Cubic RhCo3P from first principles

RhCo3P was built from RhCo3N (Pm-3m) by replacing N by P.

We optimised the atoms and lattice with plane-wave PBEsol in VASP, keeping the symmetry. For comparison we relaxed it with the machine-learned potential PET-OMat-S, r2SCAN (VASP) and SCAN+rVV10 (VASP).

Computing times, on virtual CPUs of a shared AMD EPYC server
Method | k-points | One run
PBEsol (VASP) | 10×10×10 | not given
r2SCAN (VASP) | 10×10×10 | not given
SCAN+rVV10 (VASP) | 10×10×10 | not given
RPA@PBEsol (VASP) | n/a | not given
PET-OMat-S | n/a | under 1 s on 1 CPU
PBEsol+DMFT (w2dynamics) | 16×16×16 | 12 min on 8 CPUs
One run is the wall time to compute the 5-atom cell from scratch, at fixed geometry with those k-points, plus any analysis of its bands, orbitals and charges, which differs between methods. The RPA's time for a cell covers about twenty starts of its program, on the primitive cell and several k-meshes, which count as one run. DMFT's k-points and times are for primitive cells, which can have fewer atoms, and one run covers its bands and all the iterations of its loop.

A machine-learned potential finds that this structure, once disturbed, distorts and gains at least 541 meV per atom. The formation energy's elemental references include orthorhombic P. SCAN+rVV10 is the meta-GGA SCAN with nonlocal correlation for dispersion forces. The density of states is a broadened average over interpolated bands, and can be 20% or more from the value at the Fermi level itself. Bulk RhCo3P was computed with parallel spins. At its relaxed geometry under PBEsol, the lower of two antiparallel starts ends about 30 meV per magnetic atom higher, and no other order was tried.

The crystal is cubic (Pm-3m). Its primitive cell in POSCAR format:
RhCo3P
1.0
4.0432 0 0
0 4.0432 0
0 0 4.0432
P Co Rh
1 3 1
Direct
0.5 0.5 0.5
0 0.5 0.5
0.5 0 0.5
0.5 0.5 0
0 0 0

Property | PBEsol | PET-OMat-S | r2SCAN | SCAN+rVV10
Formation energy (eV/atom) | 0.464 | 0.412 | 0.473 | 0.523
Spin moment per atom (μB) | 0.98 | n/a | 1.17 | 1.15
Volume per atom (Å³) | 13.22 | 13.74 | 13.64 | 13.35
Bulk modulus (GPa) | n/a | 137 | n/a | n/a
Density of states at E_F (states/eV per atom) | 1.71 | n/a | 1.41 | 1.34

It has no band gap in PBEsol, and the states at the Fermi level are mainly Co d and Rh d. The hybrid HSE06 in the program VASP has no result, as it failed a test of convergence. Dynamical mean-field theory (PBEsol+DMFT in w2dynamics; U = 8.1 eV and J = 0.88 eV on Co d; U = 4.5 eV and J = 0.67 eV on Rh d; a static U of 2 eV on P p) describes the paramagnet at 600 K. Such results depend on U and J, and some true Mott insulators stay metals. The paramagnet is a Fermi liquid. It has a mass enhancement of 2.5 and unscreened d moments of up to 0.7 μB.

At 0 K, PBEsol finds almost no stiffness against one strain. In PBEsol it is unstable against its elements. The RPA's numerical error is about 5 meV per atom in a crystal with a clear gap and 15 in one without (40 in a magnetic metal), or at times three times that, so it doesn't resolve smaller differences. Its formation energies count from magnetic elements whose own energies can be 0.1 to 0.2 eV per atom off. In RPA@PBEsol (VASP), at the PBEsol geometry and so with some strain energy, this crystal's formation energy from the elements is 0.507 eV/atom.